SrZn2GaGe (I4mm)

The starting structure is a calculated one from the Open Quantum Materials Database.

Method
The geometry is from r2SCAN (our DFT code, 500 eV cutoff) under symmetry constraints. Values from the hybrid HSE06 (our DFT code) follow a separate relaxation.

Computing times, on virtual CPUs of a shared AMD EPYC server
Method | k-points | One run
r2SCAN (our DFT code) | 10×10×10 | 54 s on 1 CPU
MS-PBEl (VASP) | 10×10×10 | not given
LAK (VASP) | 10×10×10 | not given
HSE06 (our DFT code) | 8×8×8 | 78 s on 6 CPUs
HISS (our DFT code) | 8×8×8 | 87 s on 6 CPUs
One run is the wall time to compute the 5-atom cell from scratch, at fixed geometry with those k-points, plus any analysis of its bands, orbitals and charges, which differs between methods.

The plasma energy is the unscreened one, from the bands' slopes on the Fermi surface, which was sampled on a fine grid of its own, and not on the k-mesh. It is not the plasmon's energy, which is shifted by transitions between bands. Among metals that have been measured, Drude fits to optical data mostly come within 10% of such values for simple and noble metals. They are up to about 40% lower for transition metals and their compounds, and lower still for strongly correlated ones. The mean over directions is a root mean square, and can be far from the value in any one direction: here the values in the basal plane and along c differ by a factor of up to 1.5. The resistivity is only the part that phonons cause in a perfect, ordered crystal, by the Boltzmann equation with harmonic phonons and no thermal expansion. In tests, half of 74 compounds measured 1.1 to 2 times r2SCAN's value, or 1.2 to 2.1 times PBEsol's, in part from their defects. A quarter measured more, carbides often several times as much, and a few about a third less than was computed. The mean over directions is the inverse of the mean conductivity, and is near a polycrystal's value. HSE06 tends to make a metal's bands too wide and its moments too large, so a GGA is often nearer to measurement.

Structure
The crystal is tetragonal (I4mm). Its primitive cell in POSCAR format:
SrZn2GaGe
1.0
0 -4.2995 0
-4.2995 0 0
2.1498 -2.1498 -5.4194
Zn Ga Ge Sr
2 1 1 1
Direct
0.7507 0.7493 0.4986
0.2507 0.2493 0.4986
0.3802 0.6198 0.2396
0.6147 0.3853 0.7706
0.0003 0.9997 0.9994

Stability
At 0 K, r2SCAN finds no imaginary vibration in a supercell of 135 atoms.

Properties
Method | Formation energy (eV/atom) | Volume per atom (Å³) | Resistivity from phonons at 300 K (mean over directions), in μΩ cm | Drude plasma energy (mean over directions), in eV
r2SCAN | −0.447 | 20.04 | 16.4 | 4.93
HSE06 | −0.411 | 20.49 | n/a | n/a

It has no band gap in r2SCAN. It has none in HSE06 or HISS either.